Relaxed structures: Al2NP

In Al2NP, every Al atom was replaced by B, Ga or In. Each began in the structure of Al2NP, and the atoms and the lattice relaxed within its symmetry.

Ga2NP (P3m1), held on the lattice of Al2NP, relaxed in r2SCAN (VASP):
{"group": "P3m1", "cell": {"a": 3.463, "c": 5.755}, "sites": [["Ga", "1a", 0, 0, 0.5381], ["Ga", "1c", "2/3", "1/3", 0.9674], ["N", "1a", 0, 0, 0.8752], ["P", "1c", "2/3", "1/3", 0.3693]]}
